Magnetic moments of LiNi6Ag2F18 (P321)

The starting structure is that of LiMnVF6 (P321), with Mn replaced by Ni, V replaced by Ni, and the Li on one of its sites replaced by Ag.

VASP relaxed the atoms and the lattice in PBE+U, with PBE PAW potentials (Li_sv, F, Ni_pv, Ag), a 520 eV cutoff, Gaussian smearing of 0.05 eV, U = 6.2 eV on Ni d and 3×3×5 k-points along the computed cell's own vectors. r2SCAN was run once at that geometry, with no U, from the same starting spins. The spins are collinear and spin–orbit coupling is left out, so no moment has an orbital part. An atom's moment is the part within a sphere round it, so the atoms' moments needn't add up to the cell's. In a test, such moments on V to Ni lay typically 0.2 to 0.4 μB from measured ordered moments. In a test, a search of spin orders like the one below ended with antiparallel spins for three in four known antiferromagnets, and with parallel ones for seven in eight ferromagnets.

Computing times, on virtual CPUs of a shared Intel Xeon server
Method | k-points | Work | Runs | Total CPU time
PBE+U (VASP) | 3×3×5 | 1 cell of 27 atoms, relaxed | 14 | 19 h
r2SCAN (VASP) | 3×3×5 | 1 cell of 27 atoms, fixed geometry | 1 | 2.6 h
A total includes any relaxation, mostly from another method's geometry, and further runs for band edges, spin states, other properties or references, whose cells and meshes can differ.

In a metal, r2SCAN tends to overstate moments. The PBE+U formation energy is against the pure elements, each relaxed by the same method but with no U on Ni. It includes the fitted corrections of Wang et al. (2021) that the Materials Project uses: −0.462 eV for each F and −2.541 eV for each Ni. In a test on known compounds, such values lay typically 0.05 eV per atom from measured enthalpies, and over 0.18 in one case of ten. It doesn't show whether the crystal is stable against other compounds.

Net spin moment of the 27-atom cell: PBE+U gives 3.00 μB, r2SCAN gives 3.00 μB
Formation energy: PBE+U gives −2.107 eV/atom
Volume: PBE+U gives 11.84 Å³ per atom

In PBE+U the state given has antiparallel spins that don't cancel, and no gap or one of under 0.1 eV. Its spins started with sizes of 1 μB on Ni. The crystal was first relaxed from a start with parallel spins, and two other patterns of signs were then tried at that geometry. The lower lay 16 meV per atom of Ni below the first state, so it was relaxed in its turn and is the one given. The first had antiparallel spins that don't cancel, with a net moment of 9.00 μB for this cell. An order that wasn't tried may lie lower. The relaxation kept the symmetry of the atoms and their starting spins. Any distortions of under 0.02 Å were then averaged out.

The crystal is trigonal, P321 (No. 150), with a = 8.980 Å, c = 4.579 Å. These and the sites are of the conventional cell, and the computed one has 27 atoms.

Element | Site | Position | Spin moment in PBE+U (μB) | Spin moment in r2SCAN (μB)
Li | 1a | 0, 0, 0 | 0.00 | 0.00
F | 6g | 0.0951, 0.5357, 0.2457 | 0.12 | 0.10
F | 6g | 0.4320, 0.2206, 0.2602 | 0.10 | 0.09
F | 6g | 0.1192, 0.2252, 0.2329 | 0.01 | 0.01
Ni | 3f | 0, 0.3041, 1/2 | 1.84 | 1.80
Ni | 3e | 0, 0.6641, 0 | −1.81 | −1.65
Ag | 2d | 1/3, 2/3, 0.4866 | 0.71 | 0.67